Relaxed structures from a DFT study of SiGe (F-43m) with Al on 3.12% of the Si sites (7.3×10²⁰ cm⁻³); ordered alloy, periodic array of neutral dopants, at the undoped r2SCAN lattice

They can include metastable forms, forms that only their symmetry keeps from distorting, and reference structures, such as a clean host or a free molecule. Many lattices were held, and may come from another functional.

A doped cell (1 Al, 32 Ge and 31 Si atoms), relaxed in r2SCAN on the undoped crystal's lattice:
64
Lattice="11.0936 0 0 0 11.0936 0 0 0 11.0936" pbc="T T T"
Ge 0.004 0.008 0.002
Ge 8.32 2.776 0.005
Ge 5.554 5.549 0.009
Ge 2.778 8.32 0
Si 1.391 1.393 1.389
Si 6.92 1.381 1.378
Si 4.159 4.147 1.38
Si 9.717 4.178 1.377
Si 1.391 6.932 1.387
Si 6.955 6.943 1.382
Si 4.166 9.708 1.386
Si 9.709 9.713 1.386
Ge 5.531 2.754 2.749
Ge 8.345 5.567 2.75
Ge 8.321 0.009 2.774
Ge 11.088 2.777 2.774
Ge 2.783 5.545 2.774
Ge 0.009 8.33 2.772
Ge 5.55 8.316 2.775
Ge 2.77 11.088 2.774
Si 4.157 1.385 4.14
Si 9.713 6.943 4.14
Si 9.717 1.381 4.176
Si 1.387 4.163 4.16
Al 6.936 4.162 4.159
Si 4.157 6.941 4.175
Si 1.391 9.706 4.156
Si 6.934 9.71 4.159
Ge 5.552 0.015 5.543
Ge 2.784 2.778 5.543
Ge 11.084 5.549 5.542
Ge 2.769 8.329 5.544
Ge 8.318 8.316 5.544
Ge 0.013 11.085 5.54
Ge 8.345 2.753 5.565
Ge 5.528 5.571 5.567
Si 1.391 1.39 6.928
Si 6.954 1.385 6.939
Si 9.714 4.145 6.936
Si 4.157 4.179 6.939
Si 1.386 6.934 6.93
Si 6.919 6.94 6.939
Si 4.166 9.712 6.929
Si 9.709 9.707 6.928
Ge 2.776 0.003 8.318
Ge 0.01 2.776 8.323
Ge 5.552 2.779 8.312
Ge 2.768 5.546 8.326
Ge 8.32 5.546 8.312
Ge 0 8.321 8.318
Ge 5.551 8.33 8.325
Ge 8.323 11.089 8.325
Si 4.167 1.39 9.704
Si 9.708 1.392 9.706
Si 1.391 4.158 9.704
Si 6.935 4.163 9.707
Si 4.165 6.933 9.707
Si 9.708 6.931 9.704
Si 1.388 9.709 9.707
Si 6.94 9.706 9.703
Ge 2.772 2.777 11.085
Ge 0.014 5.545 11.081
Ge 8.324 8.329 11.085
Ge 5.555 11.085 11.081
